Crystal record: HfSnGe2O8 (Cmmm)

The starting structure is that of SnO2 (P4_2/mnm), with 1/2 of the Sn replaced by Ge and 1/4 of the Sn replaced by Hf in one ordered arrangement.

We optimised the atoms and lattice with plane-wave PBEsol in VASP, keeping the symmetry. We then ran the hybrid HSE06 (VASP) on the result. For comparison we relaxed it with the machine-learned potential SevenNet-0 and SCAN (VASP).

Computing times, on virtual CPUs of a shared server
Method | k-points | One run
PBEsol (VASP) | 6×6×4 | 2.9 min on 1 CPU
SCAN (VASP) | 6×6×4 | 3.5 min on 2 CPUs
HSE06 (VASP) | 3×3×2 | 5.5 min on 4 CPUs
SevenNet-0 | n/a | under 1 s on 1 CPU
One run is the wall time to compute the 12-atom cell from scratch, at fixed geometry with those k-points, plus any analysis of its bands, orbitals and charges, which differs between methods.

The crystal is orthorhombic (Cmmm). Its primitive cell in extended XYZ format, in Å:
12
Lattice="3.2946 -3.2444 0 3.2946 3.2444 0 0 0 6.1002" pbc="T T T"
O 1.215 0 0
O 5.374 0 0
O 3.295 -1.363 4.566
O 3.295 1.363 4.566
O 1.214 0 3.05
O 5.375 0 3.05
O 3.295 -1.363 1.534
O 3.295 1.363 1.534
Ge 0 0 4.574
Ge 0 0 1.526
Sn 3.295 0 0
Hf 3.295 0 3.05

Hf has 6 O at 2.04 to 2.08 Å; Sn has 6 O at 2.05 to 2.08 Å; Ge has 6 O at 1.88 to 1.95 Å.

Property | PBEsol | HSE06 | SevenNet-0 | SCAN
Band gap (eV) | 1.77 | 3.64 | n/a | 2.43
Formation energy (eV/atom) | −2.178 | n/a | −2.085 | −2.315
Volume per atom (Å³) | 10.87 | n/a | 11.17 | 10.79
Mean static permittivity | 16.4 | n/a | n/a | n/a
Bulk modulus (GPa) | 220 | n/a | 199 | n/a
Harmonic-mean electron mass (m_e) | 0.279 | n/a | n/a | 0.298

In PBEsol the gap is direct; the valence edge is mainly O p; the conduction edge is mainly Ge s and O s.

At 0 K, PBEsol finds no imaginary vibration at the zone centre.